Magnetic moments of Sm4Fe3Sn8 (Pmm2)

The starting structure is that of La4Ni3Sn8 (Pmm2), with La replaced by Sm, and Ni replaced by Fe.

Method
VASP relaxed the atoms and the lattice in PBE, with PBE PAW potentials (Fe_pv, Sn_d, Sm_3), a 520 eV cutoff, Gaussian smearing of 0.1 eV and 6×6×2 k-points along the computed cell's own vectors. The spins are collinear and spin–orbit coupling is left out, so no moment has an orbital part. An atom's moment is the part within a sphere round it, so the atoms' moments needn't add up to the cell's. In a test, such moments on V to Ni lay typically 0.2 to 0.4 μB from measured ordered moments. In a test, a search of spin orders like the one below ended with antiparallel spins for three in four known antiferromagnets, and with parallel ones for seven in eight ferromagnets.

Computing times, on virtual CPUs of a shared server
Method | k-points | Work | Runs | Total CPU time
PBE (VASP) | 6×6×2 | 1 cell of 15 atoms, relaxed | 10 | 19 h
A total includes any relaxation, mostly from another method's geometry, and further runs for band edges, spin states, other properties or references, whose cells and meshes can differ.

A machine-learned potential finds that the relaxed structure, once disturbed, distorts and gains about 12 meV per atom or more. The 4f electrons of Sm are frozen in the core, as in Sm³⁺, so no computed moment includes theirs. By Hund's rules the free ion has 0.71 μB, from spin and orbit together, and a crystal's field can lower that. The PBE formation energy is against the pure elements, each relaxed by the same method, and has no fitted corrections. In a test on known compounds, such values lay typically 0.05 eV per atom from measured enthalpies, and over 0.18 in one case of ten. It doesn't show whether the crystal is stable against other compounds.

Structure
The crystal is orthorhombic (Pmm2). Its 15-atom cell in fractional coordinates:
a, b, c = 4.573, 4.576, 17.339 Å; α, β, γ = 90°, 90°, 90°
Fe 0 0 0.3149
Fe 0 0.5 0.7008
Fe 0.5 0.5 0.1789
Sn 0.5 0 0.9214
Sn 0 0 0.4564
Sn 0 0.5 0.5584
Sn 0.5 0.5 0.0369
Sn 0 0 0.7586
Sn 0.5 0 0.2481
Sn 0.5 0.5 0.7605
Sn 0 0.5 0.2479
Sm 0.5 0 0.6104
Sm 0 0 0.1048
Sm 0 0.5 0.8947
Sm 0.5 0.5 0.3926

Spin moments in μB, without the 4f electrons of Sm, in the same order of atoms:
PBE: −1.45 1.11 1.62 −0.02 0.02 −0.01 −0.02 −0.02 −0.01 −0.02 0.00 −0.02 −0.01 0.00 0.02

Results
Net spin moment of the 15-atom cell, without the 4f electrons of Sm: PBE gives 1.20 μB
Formation energy: PBE gives −0.357 eV/atom
Volume: PBE gives 24.19 Å³ per atom

In PBE the state given has antiparallel spins that don't cancel, and no gap or one of under 0.1 eV. Its spins started with sizes of 3 μB on Fe. The crystal was first relaxed from a start with parallel spins, and two other patterns of signs were then tried at that geometry. The lower lay 11 meV per atom of Fe below the first state, so it was relaxed in its turn and is the one given. The first had parallel spins, with a net moment of 4.38 μB for this cell. An order that wasn't tried may lie lower. The relaxation kept the symmetry of the atoms and their starting spins. Any distortions of under 0.02 Å were then averaged out.